Zr2VMnGe2 (P-4m2)

The starting structure is a calculated one from the Open Quantum Materials Database.

Method
PBEsol: plane-wave DFT (VASP), gave the structure
MACE-MPA-0: machine-learned potential, relaxed for itself
LDA: plane-wave DFT (our DFT code), relaxed for itself

Computing times, on virtual CPUs of a shared AMD EPYC server
Method | k-points | One run
PBEsol (VASP) | 11×11×6 | not given
LDA (our DFT code) | 11×11×6 | 81 s on 1 CPU
MS-PBEl (VASP) | 11×11×6 | not given
r2SCAN (our DFT code) | 11×11×6 | 2.2 min on 1 CPU
MACE-MPA-0 | n/a | under 1 s on 1 CPU
PBEsol+DMFT (w2dynamics) | 12×12×8 | not given
One run is the wall time to compute the 6-atom cell from scratch, at fixed geometry with those k-points, plus any analysis of its bands, orbitals and charges, which differs between methods. DMFT's k-points and times are for primitive cells, which can have fewer atoms, and one run covers its bands and all the iterations of its loop.

The formation energy's elemental references include antiferromagnetic fcc Mn. The anisotropy is the energy with the spins across an axis, as a mean over such directions, less that with them along it. Here that axis is the crystal's main axis of symmetry. It is the spin-orbit part alone, with no dipolar or shape energy, for a perfectly ordered crystal at 0 K, from the magnetic force theorem on a finer k-mesh than the one listed (in the first method, 17×17×9). In tests on 17 metals, PBEsol gave the measured sign for 16, but came within a factor of two for only 10. Bulk Zr2VMnGe2 was computed with parallel spins. At its relaxed geometry under PBEsol, the lower of two antiparallel starts ends within 15 meV per magnetic atom, so the true order is left open.

Structure
The crystal is tetragonal (P-4m2). Its primitive cell in extended XYZ format, in Å:
6
Lattice="3.7023 0 0 0 3.7023 0 0 0 7.0708" pbc="T T T"
V 0 0 0
Mn 1.851 1.851 0
Ge 0 1.851 5.337
Ge 1.851 0 1.733
Zr 0 1.851 2.497
Zr 1.851 0 4.574

Properties
Formation energy (eV/atom): MACE-MPA-0 gives −0.628, LDA gives −0.664
Spin moment per atom (μB): LDA gives 0.17
Volume per atom (Å³): MACE-MPA-0 gives 16.94, LDA gives 15.65
Magnetocrystalline anisotropy (positive for an easy axis), in meV/atom: LDA gives 0.005

The hybrid HSE06 in our DFT code has no result, as its electronic state failed the program's own checks. Dynamical mean-field theory (PBEsol+DMFT in w2dynamics; U = 6 eV and J = 0.76 eV on Mn d; U = 4.9 eV and J = 0.64 eV on V d) describes the paramagnet at 600 K. Such results depend on U and J. The paramagnet is a metal whose quasiparticles are damped, so its mass enhancement is rough. It has a mass enhancement of 2.3 and unscreened d moments of up to 1.4 μB.

Stability
At 0 K, PBEsol in our DFT code finds no imaginary vibration at the zone centre.